Relaxed structures: InGa2N3

A uniaxial stress strained InGa2N3 along [001]. Positive strain is tensile. Indices refer to the conventional cell of the ordered crystal (I-4m2). The atoms and the rest of the lattice relaxed, so that the only stress is the imposed one.

InGa2N3 (I-4m2), relaxed in SCAN+rVV10 (VASP):
{"group": "I-4m2", "cell": {"a": 3.282, "c": 14.047}, "sites": [["Ga", "4e", 0, 0, 0.1727], ["In", "2b", 0, 0, 0.5], ["N", "2c", 0, 0.5, 0.25], ["N", "4f", 0, 0.5, 0.5965]]}

InGa2N3 (I-4m2), -1.5% uniaxial strain along [001], relaxed in r2SCAN (VASP):
{"group": "I-4m2", "cell": {"a": 3.309, "c": 13.903}, "sites": [["Ga", "4e", 0, 0, 0.1732], ["In", "2b", 0, 0, 0.5], ["N", "2c", 0, 0.5, 0.25], ["N", "4f", 0, 0.5, 0.597]]}

InGa2N3 (I-4m2), -1.5% uniaxial strain along [001], relaxed in PBEsol (Quantum ESPRESSO):
{"group": "I-4m2", "cell": {"a": 3.303, "c": 13.871}, "sites": [["Ga", "4e", 0, 0, 0.1731], ["In", "2b", 0, 0, 0.5], ["N", "2c", 0, 0.5, 0.25], ["N", "4f", 0, 0.5, 0.597]]}

InGa2N3 (I-4m2), -1.5% uniaxial strain along [001], relaxed in SCAN+rVV10 (VASP):
{"group": "I-4m2", "cell": {"a": 3.3, "c": 13.836}, "sites": [["Ga", "4e", 0, 0, 0.1728], ["In", "2b", 0, 0, 0.5], ["N", "2c", 0, 0.5, 0.25], ["N", "4f", 0, 0.5, 0.5967]]}

InGa2N3 (I-4m2), +1.5% uniaxial strain along [001], relaxed in r2SCAN (VASP):
{"group": "I-4m2", "cell": {"a": 3.272, "c": 14.327}, "sites": [["Ga", "4e", 0, 0, 0.1729], ["In", "2b", 0, 0, 0.5], ["N", "2c", 0, 0.5, 0.25], ["N", "4f", 0, 0.5, 0.5965]]}

InGa2N3 (I-4m2), +1.5% uniaxial strain along [001], relaxed in PBEsol (Quantum ESPRESSO):
{"group": "I-4m2", "cell": {"a": 3.266, "c": 14.294}, "sites": [["Ga", "4e", 0, 0, 0.1728], ["In", "2b", 0, 0, 0.5], ["N", "2c", 0, 0.5, 0.25], ["N", "4f", 0, 0.5, 0.5966]]}

InGa2N3 (I-4m2), +1.5% uniaxial strain along [001], relaxed in SCAN+rVV10 (VASP):
{"group": "I-4m2", "cell": {"a": 3.264, "c": 14.258}, "sites": [["Ga", "4e", 0, 0, 0.1725], ["In", "2b", 0, 0, 0.5], ["N", "2c", 0, 0.5, 0.25], ["N", "4f", 0, 0.5, 0.5963]]}

InGa2N3 (I-4m2), +3% uniaxial strain along [001], relaxed in r2SCAN (VASP):
{"group": "I-4m2", "cell": {"a": 3.255, "c": 14.538}, "sites": [["Ga", "4e", 0, 0, 0.1727], ["In", "2b", 0, 0, 0.5], ["N", "2c", 0, 0.5, 0.25], ["N", "4f", 0, 0.5, 0.5963]]}

InGa2N3 (I-4m2), +3% uniaxial strain along [001], relaxed in PBEsol (Quantum ESPRESSO):
{"group": "I-4m2", "cell": {"a": 3.249, "c": 14.505}, "sites": [["Ga", "4e", 0, 0, 0.1727], ["In", "2b", 0, 0, 0.5], ["N", "2c", 0, 0.5, 0.25], ["N", "4f", 0, 0.5, 0.5964]]}

InGa2N3 (I-4m2), +3% uniaxial strain along [001], relaxed in SCAN+rVV10 (VASP):
{"group": "I-4m2", "cell": {"a": 3.248, "c": 14.468}, "sites": [["Ga", "4e", 0, 0, 0.1727], ["In", "2b", 0, 0, 0.5], ["N", "2c", 0, 0.5, 0.25], ["N", "4f", 0, 0.5, 0.5962]]}

InGa2N3 (I-4m2), +3% uniaxial strain along [001], other dimensions held, relaxed in r2SCAN (VASP):
{"group": "I-4m2", "cell": {"a": 3.29, "c": 14.538}, "sites": [["Ga", "4e", 0, 0, 0.1727], ["In", "2b", 0, 0, 0.5], ["N", "2c", 0, 0.5, 0.25], ["N", "4f", 0, 0.5, 0.5963]]}

InGa2N3 (I-4m2), +3% uniaxial strain along [001], other dimensions held, relaxed in PBEsol (Quantum ESPRESSO):
{"group": "I-4m2", "cell": {"a": 3.284, "c": 14.505}, "sites": [["Ga", "4e", 0, 0, 0.1727], ["In", "2b", 0, 0, 0.5], ["N", "2c", 0, 0.5, 0.25], ["N", "4f", 0, 0.5, 0.5964]]}

InGa2N3 (I-4m2), +3% uniaxial strain along [001], other dimensions held, relaxed in SCAN+rVV10 (VASP):
{"group": "I-4m2", "cell": {"a": 3.282, "c": 14.468}, "sites": [["Ga", "4e", 0, 0, 0.173], ["In", "2b", 0, 0, 0.5], ["N", "2c", 0, 0.5, 0.25], ["N", "4f", 0, 0.5, 0.5964]]}
